Relaxed structures: TiCu

Biaxial strain was applied to TiCu in the (110) plane. Positive strain is tensile. The atoms and the rest of the lattice relaxed, so that the only stress is the imposed one.

TiCu (P4/nmm), relaxed in r2SCAN+D3(BJ) (our DFT code):
{"group": "P4/nmm", "origin": 2, "cell": {"a": 3.078, "c": 5.821}, "sites": [["Cu", "2c", 0.25, 0.25, 0.3909], ["Ti", "2c", 0.25, 0.25, 0.8544]]}

TiCu (P4/nmm), relaxed in r2SCAN-L (VASP):
{"group": "P4/nmm", "origin": 2, "cell": {"a": 3.11, "c": 5.897}, "sites": [["Cu", "2c", 0.25, 0.25, 0.3904], ["Ti", "2c", 0.25, 0.25, 0.8552]]}

TiCu (P4/nmm), -3% biaxial strain in the (110) plane, relaxed in r2SCAN (our DFT code):
{"group": "Cmme", "cell": {"a": 4.255, "b": 4.471, "c": 5.686}, "sites": [["Cu", "4g", 0, 0.25, 0.6104], ["Ti", "4g", 0, 0.25, 0.1456]]}

TiCu (P4/nmm), -3% biaxial strain in the (110) plane, relaxed in PBEsol (our DFT code):
{"group": "Cmme", "cell": {"a": 4.223, "b": 4.443, "c": 5.659}, "sites": [["Cu", "4g", 0, 0.25, 0.6109], ["Ti", "4g", 0, 0.25, 0.1449]]}

TiCu (P4/nmm), -3% biaxial strain in the (110) plane, relaxed in optB88-vdW (VASP):
{"group": "Cmme", "cell": {"a": 4.27, "b": 4.499, "c": 5.721}, "sites": [["Cu", "4g", 0, 0.25, 0.6121], ["Ti", "4g", 0, 0.25, 0.1436]]}

TiCu (P4/nmm), -3% biaxial strain in the (110) plane, relaxed in r2SCAN+D3(BJ) (our DFT code):
{"group": "Cmme", "cell": {"a": 4.222, "b": 4.436, "c": 5.647}, "sites": [["Cu", "4g", 0, 0.25, 0.6104], ["Ti", "4g", 0, 0.25, 0.1454]]}

TiCu (P4/nmm), -3% biaxial strain in the (110) plane, relaxed in r2SCAN-L (VASP):
{"group": "Cmme", "cell": {"a": 4.266, "b": 4.487, "c": 5.72}, "sites": [["Cu", "4g", 0, 0.25, 0.611], ["Ti", "4g", 0, 0.25, 0.1448]]}

TiCu (P4/nmm), -3% biaxial strain in the (110) plane, relaxed in HSE06 (our DFT code):
{"group": "Cmme", "cell": {"a": 4.265, "b": 4.465, "c": 5.72}, "sites": [["Cu", "4g", 0, 0.25, 0.6103], ["Ti", "4g", 0, 0.25, 0.1436]]}

TiCu (P4/nmm), -1.5% biaxial strain in the (110) plane, relaxed in r2SCAN (our DFT code):
{"group": "Cmme", "cell": {"a": 4.321, "b": 4.432, "c": 5.774}, "sites": [["Cu", "4g", 0, 0.25, 0.6097], ["Ti", "4g", 0, 0.25, 0.1458]]}

TiCu (P4/nmm), -1.5% biaxial strain in the (110) plane, relaxed in PBEsol (our DFT code):
{"group": "Cmme", "cell": {"a": 4.288, "b": 4.4, "c": 5.746}, "sites": [["Cu", "4g", 0, 0.25, 0.6102], ["Ti", "4g", 0, 0.25, 0.1451]]}

TiCu (P4/nmm), -1.5% biaxial strain in the (110) plane, relaxed in optB88-vdW (VASP):
{"group": "Cmme", "cell": {"a": 4.336, "b": 4.453, "c": 5.81}, "sites": [["Cu", "4g", 0, 0.25, 0.6115], ["Ti", "4g", 0, 0.25, 0.1437]]}

TiCu (P4/nmm), -1.5% biaxial strain in the (110) plane, relaxed in r2SCAN+D3(BJ) (our DFT code):
{"group": "Cmme", "cell": {"a": 4.287, "b": 4.397, "c": 5.734}, "sites": [["Cu", "4g", 0, 0.25, 0.6097], ["Ti", "4g", 0, 0.25, 0.1456]]}

TiCu (P4/nmm), -1.5% biaxial strain in the (110) plane, relaxed in r2SCAN-L (VASP):
{"group": "Cmme", "cell": {"a": 4.332, "b": 4.447, "c": 5.809}, "sites": [["Cu", "4g", 0, 0.25, 0.6102], ["Ti", "4g", 0, 0.25, 0.1449]]}

TiCu (P4/nmm), -1.5% biaxial strain in the (110) plane, relaxed in HSE06 (our DFT code):
{"group": "Cmme", "cell": {"a": 4.33, "b": 4.431, "c": 5.809}, "sites": [["Cu", "4g", 0, 0.25, 0.6098], ["Ti", "4g", 0, 0.25, 0.1435]]}

TiCu (P4/nmm), +1.5% biaxial strain in the (110) plane, relaxed in r2SCAN (our DFT code):
{"group": "Cmme", "cell": {"a": 4.338, "b": 4.453, "c": 5.95}, "sites": [["Cu", "4g", 0, 0.25, 0.3915], ["Ti", "4g", 0, 0.25, 0.8543]]}

TiCu (P4/nmm), +1.5% biaxial strain in the (110) plane, relaxed in optB88-vdW (VASP):
{"group": "Cmme", "cell": {"a": 4.351, "b": 4.468, "c": 5.987}, "sites": [["Cu", "4g", 0, 0.25, 0.3893], ["Ti", "4g", 0, 0.25, 0.8566]]}

TiCu (P4/nmm), +1.5% biaxial strain in the (110) plane, relaxed in r2SCAN+D3(BJ) (our DFT code):
{"group": "Cmme", "cell": {"a": 4.304, "b": 4.418, "c": 5.909}, "sites": [["Cu", "4g", 0, 0.25, 0.3914], ["Ti", "4g", 0, 0.25, 0.8544]]}

TiCu (P4/nmm), +1.5% biaxial strain in the (110) plane, relaxed in r2SCAN-L (VASP):
{"group": "Cmme", "cell": {"a": 4.35, "b": 4.464, "c": 5.986}, "sites": [["Cu", "4g", 0, 0.25, 0.3907], ["Ti", "4g", 0, 0.25, 0.8554]]}

TiCu (P4/nmm), +1.5% biaxial strain in the (110) plane, relaxed in HSE06 (our DFT code):
{"group": "Cmme", "cell": {"a": 4.356, "b": 4.462, "c": 5.986}, "sites": [["Cu", "4g", 0, 0.25, 0.3907], ["Ti", "4g", 0, 0.25, 0.8573]]}

TiCu (P4/nmm), +3% biaxial strain in the (110) plane, relaxed in r2SCAN (our DFT code):
{"group": "Cmme", "cell": {"a": 4.29, "b": 4.519, "c": 6.038}, "sites": [["Cu", "4g", 0, 0.25, 0.3919], ["Ti", "4g", 0, 0.25, 0.8544]]}

TiCu (P4/nmm), +3% biaxial strain in the (110) plane, relaxed in PBEsol (our DFT code):
{"group": "Cmme", "cell": {"a": 4.259, "b": 4.484, "c": 6.009}, "sites": [["Cu", "4g", 0, 0.25, 0.3913], ["Ti", "4g", 0, 0.25, 0.8551]]}

TiCu (P4/nmm), +3% biaxial strain in the (110) plane, relaxed in optB88-vdW (VASP):
{"group": "Cmme", "cell": {"a": 4.304, "b": 4.534, "c": 6.075}, "sites": [["Cu", "4g", 0, 0.25, 0.3894], ["Ti", "4g", 0, 0.25, 0.8569]]}

TiCu (P4/nmm), +3% biaxial strain in the (110) plane, relaxed in r2SCAN+D3(BJ) (our DFT code):
{"group": "Cmme", "cell": {"a": 4.257, "b": 4.483, "c": 5.996}, "sites": [["Cu", "4g", 0, 0.25, 0.3918], ["Ti", "4g", 0, 0.25, 0.8545]]}

TiCu (P4/nmm), +3% biaxial strain in the (110) plane, relaxed in r2SCAN-L (VASP):
{"group": "Cmme", "cell": {"a": 4.303, "b": 4.53, "c": 6.074}, "sites": [["Cu", "4g", 0, 0.25, 0.3912], ["Ti", "4g", 0, 0.25, 0.8556]]}

TiCu (P4/nmm), +3% biaxial strain in the (110) plane, relaxed in HSE06 (our DFT code):
{"group": "Cmme", "cell": {"a": 4.312, "b": 4.528, "c": 6.074}, "sites": [["Cu", "4g", 0, 0.25, 0.3907], ["Ti", "4g", 0, 0.25, 0.8577]]}

TiCu (P4/nmm), +3% biaxial strain in the (110) plane, relaxed in LDA (SIESTA):
{"group": "Cmme", "cell": {"a": 4.186, "b": 4.413, "c": 5.977}, "sites": [["Cu", "4g", 0, 0.25, 0.3918], ["Ti", "4g", 0, 0.25, 0.8551]]}

TiCu (P4/nmm), +3% biaxial strain in the (110) plane, other dimensions held, relaxed in r2SCAN (our DFT code):
{"group": "Cmme", "cell": {"a": 4.387, "b": 4.519, "c": 6.038}, "sites": [["Cu", "4g", 0, 0.25, 0.3916], ["Ti", "4g", 0, 0.25, 0.8541]]}

TiCu (P4/nmm), +3% biaxial strain in the (110) plane, other dimensions held, relaxed in PBEsol (our DFT code):
{"group": "Cmme", "cell": {"a": 4.353, "b": 4.484, "c": 6.009}, "sites": [["Cu", "4g", 0, 0.25, 0.3912], ["Ti", "4g", 0, 0.25, 0.8548]]}

TiCu (P4/nmm), +3% biaxial strain in the (110) plane, other dimensions held, relaxed in optB88-vdW (VASP):
{"group": "Cmme", "cell": {"a": 4.402, "b": 4.534, "c": 6.075}, "sites": [["Cu", "4g", 0, 0.25, 0.389], ["Ti", "4g", 0, 0.25, 0.8568]]}

TiCu (P4/nmm), +3% biaxial strain in the (110) plane, other dimensions held, relaxed in r2SCAN+D3(BJ) (our DFT code):
{"group": "Cmme", "cell": {"a": 4.353, "b": 4.483, "c": 5.996}, "sites": [["Cu", "4g", 0, 0.25, 0.3916], ["Ti", "4g", 0, 0.25, 0.8542]]}

TiCu (P4/nmm), +3% biaxial strain in the (110) plane, other dimensions held, relaxed in r2SCAN-L (VASP):
{"group": "Cmme", "cell": {"a": 4.398, "b": 4.53, "c": 6.074}, "sites": [["Cu", "4g", 0, 0.25, 0.3907], ["Ti", "4g", 0, 0.25, 0.8554]]}

TiCu (P4/nmm), +3% biaxial strain in the (110) plane, other dimensions held, relaxed in HSE06 (our DFT code):
{"group": "Cmme", "cell": {"a": 4.396, "b": 4.528, "c": 6.074}, "sites": [["Cu", "4g", 0, 0.25, 0.3905], ["Ti", "4g", 0, 0.25, 0.8578]]}
